Relaxed structures: SrCaNb2O6

In SrCaNb2O6, one Ca atom in 4 was replaced by Mg or Bi. All runs used one cell of 40 atoms, in which the atoms and the lattice relaxed.

SrCaNb2O6 (I-42m), relaxed in r2SCAN+SOC:
{"group": "I-42m", "cell": {"a": 5.607, "c": 8.096}, "sites": [["Ca", "2b", 0, 0, 0.5], ["Nb", "4d", 0, 0.5, 0.25], ["O", "4c", 0, 0.5, 0], ["O", "8i", 0.1981, 0.1981, 0.7429], ["Sr", "2a", 0, 0, 0]]}

SrCaNb2O6 (I-42m), relaxed in HSE06:
{"group": "I-42m", "cell": {"a": 5.596, "c": 8.059}, "sites": [["Ca", "2b", 0, 0, 0.5], ["Nb", "4d", 0, 0.5, 0.25], ["O", "4c", 0, 0.5, 0], ["O", "8i", 0.2019, 0.2019, 0.7438], ["Sr", "2a", 0, 0, 0]]}

SrCaNb2O6 (I-42m), relaxed in HSEsol:
{"group": "I-42m", "cell": {"a": 5.55, "c": 8.014}, "sites": [["Ca", "2b", 0, 0, 0.5], ["Nb", "4d", 0, 0.5, 0.25], ["O", "4c", 0, 0.5, 0], ["O", "8i", 0.1996, 0.1996, 0.7436], ["Sr", "2a", 0, 0, 0]]}

Mg substituting for Ca in SrCaNb2O6 (I-42m), 1 in 4, relaxed in r2SCAN:
{"group": "I-4m2", "cell": {"a": 7.901, "c": 16.068}, "sites": [["Ca", "2a", 0, 0, 0], ["Ca", "2c", 0, 0.5, 0.25], ["Ca", "2d", 0, 0.5, 0.75], ["Mg", "2b", 0, 0, 0.5], ["Nb", "16j", 0.2462, 0.2496, 0.8759], ["O", "8g", 0.2253, 0.2253, 0], ["O", "8h", 0.2331, 0.2669, 0.75], ["O", "8i", 0, 0.1856, 0.5986], ["O", "8i", 0, 0.2006, 0.1331], ["O", "8i", 0, 0.2999, 0.3677], ["O", "8i", 0, 0.3095, 0.8732], ["Sr", "4e", 0, 0, 0.2594], ["Sr", "4f", 0, 0.5, 0.0017]]}

Mg substituting for Ca in SrCaNb2O6 (I-42m), 1 in 4, relaxed in PBEsol:
{"group": "I-4m2", "cell": {"a": 7.861, "c": 16.012}, "sites": [["Ca", "2a", 0, 0, 0], ["Ca", "2c", 0, 0.5, 0.25], ["Ca", "2d", 0, 0.5, 0.75], ["Mg", "2b", 0, 0, 0.5], ["Nb", "16j", 0.2464, 0.2497, 0.8757], ["O", "8g", 0.2265, 0.2265, 0], ["O", "8h", 0.2337, 0.2663, 0.75], ["O", "8i", 0, 0.1855, 0.5997], ["O", "8i", 0, 0.1996, 0.1327], ["O", "8i", 0, 0.3005, 0.3677], ["O", "8i", 0, 0.3103, 0.8732], ["Sr", "4e", 0, 0, 0.2591], ["Sr", "4f", 0, 0.5, 0.0016]]}

Mg substituting for Ca in SrCaNb2O6 (I-42m), 1 in 4, relaxed in r2SCAN+SOC:
{"group": "I-4m2", "cell": {"a": 7.902, "c": 16.065}, "sites": [["Ca", "2a", 0, 0, 0], ["Ca", "2c", 0, 0.5, 0.25], ["Ca", "2d", 0, 0.5, 0.75], ["Mg", "2b", 0, 0, 0.5], ["Nb", "16j", 0.2463, 0.2496, 0.8759], ["O", "8g", 0.2254, 0.2254, 0], ["O", "8h", 0.2332, 0.2668, 0.75], ["O", "8i", 0, 0.1859, 0.5988], ["O", "8i", 0, 0.2005, 0.1331], ["O", "8i", 0, 0.2999, 0.3677], ["O", "8i", 0, 0.3094, 0.8731], ["Sr", "4e", 0, 0, 0.2593], ["Sr", "4f", 0, 0.5, 0.0016]]}

Mg substituting for Ca in SrCaNb2O6 (I-42m), 1 in 4, relaxed in HSE06:
{"group": "I-4m2", "cell": {"a": 7.881, "c": 16.007}, "sites": [["Ca", "2a", 0, 0, 0], ["Ca", "2c", 0, 0.5, 0.25], ["Ca", "2d", 0, 0.5, 0.75], ["Mg", "2b", 0, 0, 0.5], ["Nb", "16j", 0.2468, 0.2494, 0.8758], ["O", "8g", 0.2278, 0.2278, 0], ["O", "8h", 0.2345, 0.2655, 0.75], ["O", "8i", 0, 0.1872, 0.6003], ["O", "8i", 0, 0.2031, 0.1325], ["O", "8i", 0, 0.2982, 0.3683], ["O", "8i", 0, 0.3061, 0.8735], ["Sr", "4e", 0, 0, 0.2589], ["Sr", "4f", 0, 0.5, 0.0017]]}

Mg substituting for Ca in SrCaNb2O6 (I-42m), 1 in 4, relaxed in HSEsol:
{"group": "I-4m2", "cell": {"a": 7.817, "c": 15.92}, "sites": [["Ca", "2a", 0, 0, 0], ["Ca", "2c", 0, 0.5, 0.25], ["Ca", "2d", 0, 0.5, 0.75], ["Mg", "2b", 0, 0, 0.5], ["Nb", "16j", 0.2467, 0.2496, 0.8758], ["O", "8g", 0.2277, 0.2277, 0], ["O", "8h", 0.2344, 0.2656, 0.75], ["O", "8i", 0, 0.1863, 0.6003], ["O", "8i", 0, 0.2013, 0.1325], ["O", "8i", 0, 0.2995, 0.3681], ["O", "8i", 0, 0.3083, 0.8735], ["Sr", "4e", 0, 0, 0.259], ["Sr", "4f", 0, 0.5, 0.0018]]}

Bi substituting for Ca in SrCaNb2O6 (I-42m), 1 in 4, relaxed in r2SCAN:
{"group": "I-4m2", "cell": {"a": 7.948, "c": 16.181}, "sites": [["Bi", "2b", 0, 0, 0.5], ["Ca", "2a", 0, 0, 0], ["Ca", "2c", 0, 0.5, 0.25], ["Ca", "2d", 0, 0.5, 0.75], ["Nb", "16j", 0.2481, 0.2498, 0.1248], ["O", "8g", 0.2178, 0.2178, 0], ["O", "8h", 0.2477, 0.2523, 0.75], ["O", "8i", 0, 0.2016, 0.1299], ["O", "8i", 0, 0.2106, 0.626], ["O", "8i", 0, 0.2993, 0.8693], ["O", "8i", 0, 0.3097, 0.3667], ["Sr", "4e", 0, 0, 0.2504], ["Sr", "4f", 0, 0.5, 0.501]]}

Bi substituting for Ca in SrCaNb2O6 (I-42m), 1 in 4, relaxed in PBEsol:
{"group": "I-4m2", "cell": {"a": 7.906, "c": 16.129}, "sites": [["Bi", "2b", 0, 0, 0.5], ["Ca", "2a", 0, 0, 0], ["Ca", "2c", 0, 0.5, 0.25], ["Ca", "2d", 0, 0.5, 0.75], ["Nb", "16j", 0.2479, 0.2494, 0.1249], ["O", "8g", 0.2209, 0.2209, 0], ["O", "8h", 0.2465, 0.2535, 0.75], ["O", "8i", 0, 0.1994, 0.1297], ["O", "8i", 0, 0.2072, 0.6242], ["O", "8i", 0, 0.3014, 0.8699], ["O", "8i", 0, 0.3102, 0.3669], ["Sr", "4e", 0, 0, 0.2511], ["Sr", "4f", 0, 0.5, 0.5007]]}

Bi substituting for Ca in SrCaNb2O6 (I-42m), 1 in 4, relaxed in r2SCAN+SOC:
{"group": "I-4m2", "cell": {"a": 7.978, "c": 16.191}, "sites": [["Bi", "2b", 0, 0, 0.5], ["Ca", "2a", 0, 0, 0], ["Ca", "2c", 0, 0.5, 0.25], ["Ca", "2d", 0, 0.5, 0.75], ["Nb", "16j", 0.2469, 0.2489, 0.1258], ["O", "8g", 0.2293, 0.2293, 0], ["O", "8h", 0.2402, 0.2598, 0.25], ["O", "8i", 0, 0.2024, 0.1256], ["O", "8i", 0, 0.2214, 0.6305], ["O", "8i", 0, 0.2916, 0.8658], ["O", "8i", 0, 0.3009, 0.3737], ["Sr", "4e", 0, 0, 0.2502], ["Sr", "4f", 0, 0.5, 0.5028]]}

Bi substituting for Ca in SrCaNb2O6 (I-42m), 1 in 4, relaxed in HSE06:
{"group": "I-4m2", "cell": {"a": 7.933, "c": 16.086}, "sites": [["Bi", "2b", 0, 0, 0.5], ["Ca", "2a", 0, 0, 0], ["Ca", "2c", 0, 0.5, 0.25], ["Ca", "2d", 0, 0.5, 0.75], ["Nb", "16j", 0.2486, 0.2503, 0.1247], ["O", "8g", 0.2167, 0.2167, 0], ["O", "8h", 0.2483, 0.2517, 0.75], ["O", "8i", 0, 0.2063, 0.1299], ["O", "8i", 0, 0.216, 0.6276], ["O", "8i", 0, 0.2947, 0.8694], ["O", "8i", 0, 0.307, 0.3662], ["Sr", "4e", 0, 0, 0.2492], ["Sr", "4f", 0, 0.5, 0.5008]]}

Bi substituting for Ca in SrCaNb2O6 (I-42m), 1 in 4, relaxed in HSEsol:
{"group": "I-4m2", "cell": {"a": 7.873, "c": 15.989}, "sites": [["Bi", "2b", 0, 0, 0.5], ["Ca", "2a", 0, 0, 0], ["Ca", "2c", 0, 0.5, 0.25], ["Ca", "2d", 0, 0.5, 0.75], ["Nb", "16j", 0.2486, 0.2506, 0.1245], ["O", "8g", 0.2165, 0.2165, 0], ["O", "8h", 0.2488, 0.2512, 0.75], ["O", "8i", 0, 0.2041, 0.1296], ["O", "8i", 0, 0.2141, 0.6278], ["O", "8i", 0, 0.2966, 0.8693], ["O", "8i", 0, 0.3094, 0.3662], ["Sr", "4e", 0, 0, 0.2491], ["Sr", "4f", 0, 0.5, 0.501]]}
